Magnetic moments of KCoGe2O6 (C2/c)

The starting structure is that of NaMnGe2O6 (C2/c), with Mn replaced by Co, and Na replaced by K.

Method
VASP relaxed the atoms and the lattice in PBE+U, with PBE PAW potentials (O, K_sv, Co, Ge_d), a 520 eV cutoff, Gaussian smearing of 0.05 eV, U = 3.32 eV on Co d and 4×4×4 k-points along the computed cell's own vectors. r2SCAN was run once at that geometry, with no U, from the same starting spins. The spins are collinear and spin–orbit coupling is left out, so no moment has an orbital part. An atom's moment is the part within a sphere round it, so the atoms' moments needn't add up to the cell's. In a test, such moments on V to Ni lay typically 0.2 to 0.4 μB from measured ordered moments. In a test, a search of spin orders like the one below ended with antiparallel spins for three in four known antiferromagnets, and with parallel ones for seven in eight ferromagnets.

Computing times, on virtual CPUs of a shared Intel Xeon server
Method | k-points | Work | Runs | Total CPU time
PBE+U (VASP) | 4×4×4 | 1 cell of 20 atoms, relaxed | 21 | 9 h
r2SCAN (VASP) | 4×4×4 | 1 cell of 20 atoms, fixed geometry | 1 | 61 min
A total includes any relaxation, mostly from another method's geometry, and further runs for band edges, spin states, other properties or references, whose cells and meshes can differ.

A machine-learned potential finds that the relaxed structure, once disturbed, distorts and gains about 16 meV per atom or more. The PBE+U formation energy is against the pure elements, each relaxed by the same method but with no U on Co. It includes the fitted corrections of Wang et al. (2021) that the Materials Project uses: −0.687 eV for each O and −1.638 eV for each Co. In a test on known compounds, such values lay typically 0.05 eV per atom from measured enthalpies, and over 0.18 in one case of ten. It doesn't show whether the crystal is stable against other compounds.

Results
Property | Method and value
Net spin moment of the 20-atom cell | PBE+U gives 0.00 μB, r2SCAN gives 0.00 μB
Formation energy | PBE+U gives −1.889 eV/atom
Volume | PBE+U gives 13.04 Å³ per atom

In PBE+U the state given has antiparallel spins that cancel, and a gap at the computed k-points. Its spins started with sizes of 4 μB on Co. The crystal was first relaxed from a start with parallel spins, and one other pattern of signs was then tried at that geometry. That lay 70 meV per atom of Co below the first state, so it was relaxed in its turn and is the one given. The first had parallel spins, with a net moment of 8.00 μB for this cell. An order that wasn't tried may lie lower. The same was done from low starting moments on Co, which ended 43 meV per atom higher, with no moment on Co. The relaxation kept the symmetry of the atoms and their starting spins. Any distortions of under 0.02 Å were then averaged out.

Structure
The crystal is monoclinic (C2/c). Its 20-atom cell in JSON:
{"lattice_angstrom": [[5.211, -4.6884, -0.0755], [5.211, 4.6884, -0.0755], [-1.6402, 0.0, 5.3621]], "species": ["O", "O", "O", "O", "O", "O", "O", "O", "O", "O", "O", "O", "K", "K", "Co", "Co", "Ge", "Ge", "Ge", "Ge"], "fractional": [[0.5351, 0.673, 0.5968], [0.327, 0.4649, 0.9032], [0.4649, 0.327, 0.4032], [0.673, 0.5351, 0.0968], [0.843, 0.8628, 0.4575], [0.1372, 0.157, 0.0425], [0.157, 0.1372, 0.5425], [0.8628, 0.843, 0.9575], [0.8848, 0.4114, 0.7395], [0.5886, 0.1152, 0.7605], [0.1152, 0.5886, 0.2605], [0.4114, 0.8848, 0.2395], [0.1971, 0.8029, 0.75], [0.8029, 0.1971, 0.25], [0.6073, 0.3927, 0.75], [0.3927, 0.6073, 0.25], [0.6895, 0.8746, 0.674], [0.1254, 0.3105, 0.826], [0.3105, 0.1254, 0.326], [0.8746, 0.6895, 0.174]]}

Spin moments in μB, in the same order of atoms:
PBE+U: −0.08 −0.08 0.08 0.08 0.00 0.00 0.00 0.00 0.12 0.12 −0.12 −0.12 0.00 0.00 3.06 −3.06 0.01 0.01 −0.01 −0.01
r2SCAN: −0.09 −0.09 0.09 0.09 0.00 0.00 0.00 0.00 0.13 0.13 −0.13 −0.13 0.00 0.00 3.03 −3.03 0.01 0.01 −0.01 −0.01